Cu2CoSiSe2Te2 (C2)

Cu2CoSiSe2Te2 was derived from Cu2ZnSiSe2Te2 (C2) by replacing Zn by Co.

r2SCAN: meta-GGA DFT (our DFT code), gave the structure
HSE06: hybrid DFT (our DFT code), at the r2SCAN geometry
PBEsol: plane-wave DFT (our DFT code), relaxed for itself

Computing times, on virtual CPUs of a shared AMD EPYC server
Method | k-points | One run
r2SCAN (our DFT code) | 7×7×7 | 2 min on 6 CPUs
r2SCAN (GPAW) | 7×7×7 | not given
PBEsol (our DFT code) | 7×7×7 | 2.2 min on 2 CPUs
mBEEF (VASP) | 7×7×7 | not given
r2SCAN+rVV10 (our DFT code) | 7×7×7 | 2.8 min on 4 CPUs
HSE06 (our DFT code) | 7×7×7 | 7.2 min on 16 CPUs
PBEsol+DMFT (w2dynamics) | 6×6×6 | not given
One run is the wall time to compute the 8-atom cell from scratch, at fixed geometry with those k-points, plus any analysis of its bands, orbitals and charges, which differs between methods. DMFT's k-points and times are for primitive cells, which can have fewer atoms, and one run covers its bands and all the iterations of its loop.

Spin-orbit coupling is left out of the properties listed below, though the crystal holds Te. The density of states is a broadened average over interpolated bands, and can be 20% or more from the value at the Fermi level itself. Bulk Cu2CoSiSe2Te2 was computed with parallel spins. At its relaxed geometry under PBEsol, the lower of two antiparallel starts ends about 40 meV per magnetic atom lower, so the moment, gap and stability given are not the ground state's. That test may not hold for r2SCAN, which finds much larger moments.

The crystal is monoclinic (C2). Its primitive cell in extended XYZ format, in Å:
8
Lattice="6.3446 -2.8626 -0.0006 6.3446 2.8626 -0.0006 -2.5 0 5.1296" pbc="T T T"
Si 5.095 -2.722 2.564
Cu 2.474 0.008 1.425
Cu 7.715 0.008 3.704
Co 6.345 -0.106 -0.001
Se 6.948 -1.443 1.944
Se 3.241 -1.443 3.184
Te 5.796 1.481 4.483
Te 4.393 1.481 0.645

Band gap (eV): r2SCAN gives 0.17, HSE06 gives 1.04, PBEsol gives 0.00
Formation energy (eV/atom): r2SCAN gives −0.216, PBEsol gives −0.072
Spin moment per atom (μB): r2SCAN gives 0.37, HSE06 gives 0.38, PBEsol gives 0.30
Volume per atom (Å³): r2SCAN gives 23.29, PBEsol gives 22.24
Density of states at E_F (states/eV per atom): PBEsol gives 0.59

The r2SCAN gap is so narrow that the bands may be crossed or inverted. Dynamical mean-field theory (PBEsol+DMFT in w2dynamics; U = 7.3 eV and J = 0.88 eV on Co d; a static U of 3 eV on Se p and 2 eV on Te p) describes the paramagnet at 600 K. Such results depend on U and J, and some true Mott insulators stay metals. The paramagnet is a bad metal, in which d electrons of Co scatter too strongly to form quasiparticles, so it has no mass enhancement. It has unscreened d moments of up to 1.9 μB.

At 0 K, the machine-learned potential PET-OMat-S finds no imaginary vibration in a supercell of 64 atoms.